Relaxed structures: YNb6Sn6

In YNb6Sn6, a fraction x of the Nb atoms was replaced by V. Every composition used one cell of 13 atoms with 6 of these sites, and the atoms and the lattice relaxed.

YNb6Sn6 (P6/mmm), relaxed in r2SCAN (VASP):
{"group": "P6/mmm", "cell": {"a": 5.784, "c": 9.577}, "sites": [["Nb", "6i", 0, 0.5, 0.2504], ["Sn", "2c", "1/3", "2/3", 0], ["Sn", "2d", "1/3", "2/3", 0.5], ["Sn", "2e", 0, 0, 0.171], ["Y", "1b", 0, 0, 0.5]]}

YNb6Sn6 (P6/mmm), relaxed in PBEsol (SIESTA):
{"group": "P6/mmm", "cell": {"a": 5.745, "c": 9.552}, "sites": [["Nb", "6i", 0, 0.5, 0.251], ["Sn", "2c", "1/3", "2/3", 0], ["Sn", "2d", "1/3", "2/3", 0.5], ["Sn", "2e", 0, 0, 0.1716], ["Y", "1b", 0, 0, 0.5]]}

YNb5VSn6 (Cmm2), relaxed in PBE (VASP):
{"group": "Cmm2", "cell": {"a": 5.77, "b": 9.937, "c": 9.562}, "sites": [["Nb", "2b", 0, 0.5, 0.2509], ["Nb", "4c", 0.25, 0.25, 0.2515], ["Nb", "4c", 0.25, 0.25, 0.7495], ["Sn", "2a", 0, 0, 0.1686], ["Sn", "2a", 0, 0, 0.8285], ["Sn", "4e", 0, 0.3364, 0.9972], ["Sn", "4e", 0, 0.3365, 0.5032], ["V", "2b", 0, 0.5, 0.7497], ["Y", "2a", 0, 0, 0.4993]]}

YNb5VSn6 (Cmm2), relaxed in PBEsol (SIESTA):
{"group": "Cmm2", "cell": {"a": 5.717, "b": 9.849, "c": 9.498}, "sites": [["Nb", "2b", 0, 0.5, 0.749], ["Nb", "4c", 0.25, 0.25, 0.2508], ["Nb", "4c", 0.25, 0.25, 0.7481], ["Sn", "2a", 0, 0, 0.1722], ["Sn", "2a", 0, 0, 0.8306], ["Sn", "4e", 0, 0.3366, 0.0029], ["Sn", "4e", 0, 0.3367, 0.4967], ["V", "2b", 0, 0.5, 0.2507], ["Y", "2a", 0, 0, 0.5005]]}

YNb2V4Sn6 (C222), relaxed in PBE (VASP):
{"group": "C222", "cell": {"a": 5.619, "b": 9.703, "c": 9.403}, "sites": [["Nb", "4k", 0.25, 0.25, 0.7487], ["Sn", "4g", 0, 0.3363, 0], ["Sn", "4h", 0, 0.3365, 0.5], ["Sn", "4i", 0, 0, 0.1693], ["V", "4j", 0, 0.5, 0.2511], ["V", "4k", 0.25, 0.25, 0.2518], ["Y", "2d", 0, 0, 0.5]]}

YNb2V4Sn6 (C222), relaxed in PBEsol (SIESTA):
{"group": "C222", "cell": {"a": 5.563, "b": 9.616, "c": 9.34}, "sites": [["Nb", "4k", 0.25, 0.25, 0.7486], ["Sn", "4g", 0, 0.3364, 0], ["Sn", "4h", 0, 0.3367, 0.5], ["Sn", "4i", 0, 0, 0.1703], ["V", "4j", 0, 0.5, 0.2514], ["V", "4k", 0.25, 0.25, 0.2523], ["Y", "2d", 0, 0, 0.5]]}

YNbV5Sn6 (Cmm2), relaxed in PBE (VASP):
{"group": "Cmm2", "cell": {"a": 5.554, "b": 9.649, "c": 9.323}, "sites": [["Nb", "2b", 0, 0.5, 0.2523], ["Sn", "2a", 0, 0, 0.1666], ["Sn", "2a", 0, 0, 0.8287], ["Sn", "4e", 0, 0.3303, 0.5043], ["Sn", "4e", 0, 0.3306, 0.9966], ["V", "2b", 0, 0.5, 0.7488], ["V", "4c", 0.25, 0.25, 0.2522], ["V", "4c", 0.25, 0.25, 0.7494], ["Y", "2a", 0, 0, 0.4987]]}

YNbV5Sn6 (Cmm2), relaxed in PBEsol (SIESTA):
{"group": "Cmm2", "cell": {"a": 5.502, "b": 9.551, "c": 9.26}, "sites": [["Nb", "2b", 0, 0.5, 0.7477], ["Sn", "2a", 0, 0, 0.1721], ["Sn", "2a", 0, 0, 0.8323], ["Sn", "4e", 0, 0.3303, 0.4958], ["Sn", "4e", 0, 0.3304, 0.0035], ["V", "2b", 0, 0.5, 0.2517], ["V", "4c", 0.25, 0.25, 0.2508], ["V", "4c", 0.25, 0.25, 0.7475], ["Y", "2a", 0, 0, 0.501]]}

YV6Sn6 (P6/mmm), relaxed in PBE (VASP):
{"group": "P6/mmm", "cell": {"a": 5.51, "c": 9.255}, "sites": [["Sn", "2c", "1/3", "2/3", 0], ["Sn", "2d", "1/3", "2/3", 0.5], ["Sn", "2e", 0, 0, 0.1692], ["V", "6i", 0, 0.5, 0.2516], ["Y", "1b", 0, 0, 0.5]]}

YV6Sn6 (P6/mmm), relaxed in PBEsol (SIESTA):
{"group": "P6/mmm", "cell": {"a": 5.456, "c": 9.189}, "sites": [["Sn", "2c", "1/3", "2/3", 0], ["Sn", "2d", "1/3", "2/3", 0.5], ["Sn", "2e", 0, 0, 0.1698], ["V", "6i", 0, 0.5, 0.2518], ["Y", "1b", 0, 0, 0.5]]}
